Computed properties of Nb2WMo (Cmm2)

The starting structure is that of Mo (Im-3m), with 1/2 of the Mo replaced by Nb and 1/4 of the Mo replaced by W in one ordered arrangement.

Method
PBE: plane-wave DFT (VASP), gave the structure
PET-MAD-S 1.6: machine-learned potential, relaxed for itself

Computing times, on virtual CPUs of a shared server
Method | k-points | One run
PBE (VASP) | 14×14×4 | 2.5 min on 2 CPUs
PET-MAD-S 1.6 | n/a | under 1 s on 1 CPU
One run is the wall time to compute the 4-atom cell from scratch, at fixed geometry with those k-points, plus any analysis of its bands, orbitals and charges, which differs between methods.

The density of states is a broadened average over interpolated bands, and can be 20% or more from the value at the Fermi level itself. The Fermi velocity is from interpolated bands, which at times puts it 10 to 20% too low. The k-mesh alone can make changes of about 3% in the density of states, so its trend here is hardly resolved.

Structure
Orthorhombic, Cmm2 (No. 35), with a = 3.227 Å, b = 4.583 Å, c = 9.148 Å
Nb 2a (0, 0, 0.494), 2b (0, 1/2, 0.757)
Mo 2a (0, 0, 0.006)
W 2b (0, 1/2, 0.243)

Stability
At 0 K, PET-MAD-S 1.6 finds no imaginary vibration in a supercell of 64 atoms.

Properties
Property | PBE | PET-MAD-S 1.6
Formation energy (eV/atom) | −0.053 | −0.031
Volume per atom (Å³) | 16.91 | 16.97
Bulk modulus (GPa) | n/a | 154
Density of states at E_F (states/eV per atom) | 0.66 | n/a
Mean Fermi velocity (10⁵ m/s) | 6.1 | n/a

It has no band gap in PBE.